Relaxed structures: SiO2

In SiO2, one Si atom in 16 (site 2 of 2) was replaced by Ga or Ge. All runs used one cell of 48 atoms, in which the atoms and the lattice relaxed.

SiO2 (Cc), relaxed in PBEsol:
{"group": "Cc", "cell": {"a": 5.065, "b": 8.708, "c": 8.367, "beta": 91.55}, "sites": [["O", "4a", 0.3011, 0.1649, 0.0617], ["O", "4a", 0.3022, 0.2616, 0.6023], ["O", "4a", 0.4403, 0.452, 0.0243], ["O", "4a", 0.4593, 0.3274, 0.3131], ["Si", "4a", 0.0003, 0.133, 0.0001], ["Si", "4a", 0.0024, 0.2029, 0.6256]]}

Ga substituting for Si (site 2 of 2) in SiO2 (Cc), 1 in 16, spin-polarized, relaxed in PBEsol:
48
Lattice="-4.8789 0.0275 -8.4985 5.2431 0.0098 -8.4279 -5.0455 -8.7946 -0.0154" pbc="T T T"
Si -4.88 -7.251 -13.781
Si -2.297 -2.669 -13.792
O -3.675 -6.196 -13.567
O -4.377 -8.727 -13.359
O -1.969 -4.203 -13.409
Si -2.258 -5.721 -12.954
O -1.322 -1.662 -12.983
Si 0.265 -1.39 -12.748
O -2.295 -5.787 -11.344
O 0.559 -1.334 -11.153
Si -2.389 -6.034 -9.759
Si 0.225 -1.614 -9.6
O -1.291 -2.168 -9.473
Si -4.812 -1.554 -9.503
O -3.879 -6.568 -9.42
O -1.294 -7.145 -9.324
Si -7.462 -5.947 -9.283
O -2.082 -4.651 -8.985
O 1.247 -2.729 -9.019
O -3.803 -2.66 -8.894
O -6.394 -7.081 -8.844
O 0.41 -0.243 -8.761
O 1.189 -6.429 -8.737
O -4.616 -0.169 -8.682
O -7.069 -4.547 -8.568
Si -2.274 -3.096 -8.565
Si -4.861 -7.463 -8.495
Si -0.011 -7.452 -8.385
Si 2.73 -2.977 -8.417
O -1.88 -2.938 -7.018
O -4.525 -7.177 -6.943
O 2.811 -2.487 -6.882
O -0.445 -7.258 -6.84
Si -4.792 -7.111 -5.35
Ga -2.349 -2.804 -5.271
O -6.329 -6.692 -5.086
O -4.127 -2.554 -5.044
O 1.052 -2.34 -4.904
O -4.458 -8.539 -4.672
O -3.789 -6.014 -4.71
O -1.425 -1.431 -4.507
O -1.288 -6.899 -4.376
O -1.77 -4.315 -4.43
Si 0.133 -1.224 -4.162
Si -2.361 -5.743 -3.985
O 0.388 -1.313 -2.563
O -2.592 -5.781 -2.386
O -1.448 -2.135 -0.861

Ge substituting for Si (site 2 of 2) in SiO2 (Cc), 1 in 16, relaxed in r2SCAN:
48
Lattice="-4.782 0.0027 -8.2687 5.3133 0.0106 -8.3002 -5.0544 -8.6197 0.0225" pbc="T T T"
O -4.408 -7.113 -15.011
O -1.921 -2.817 -14.988
Si -4.647 -6.809 -13.459
Si -2.177 -2.494 -13.437
O -3.621 -5.668 -12.976
O -1.187 -1.323 -12.926
O -4.376 -8.137 -12.585
O -1.866 -3.811 -12.554
Si 0.341 -1.086 -12.464
Si -2.131 -5.398 -12.429
O -2.002 -5.833 -10.891
O 0.591 -1.494 -10.931
Si 0.298 -1.811 -9.383
Si -7.287 -6.117 -9.272
Si -2.247 -6.138 -9.336
O -1.216 -2.356 -9.257
Si -4.743 -1.795 -9.274
O -3.762 -6.647 -9.118
O 1.306 -2.957 -8.87
O -1.237 -7.297 -8.848
O -3.731 -2.953 -8.787
O -6.292 -7.267 -8.737
O -1.937 -4.809 -8.476
O 0.557 -0.498 -8.48
O -6.988 -4.782 -8.416
O -4.435 -0.475 -8.399
Si 0.258 -7.519 -8.285
Si -2.21 -3.228 -8.327
Si 2.785 -3.203 -8.277
Si -4.783 -7.545 -8.245
O -1.927 -2.825 -6.798
O -4.602 -7.186 -6.689
Si -4.869 -6.797 -5.152
Ge -2.375 -2.479 -5.174
O -4.039 -2.008 -5.129
O -6.384 -6.263 -5
O -1.372 -6.28 -4.997
O 1.088 -1.969 -4.985
O -3.873 -5.613 -4.679
O -1.407 -1.163 -4.604
O -4.562 -8.081 -4.215
Si -2.382 -5.407 -4.095
O -2.026 -3.83 -4.147
Si 0.124 -1.028 -4.091
O -2.244 -5.866 -2.566
O 0.28 -1.465 -2.556
O -4.027 -6.62 -0.832
O -1.473 -2.311 -0.797
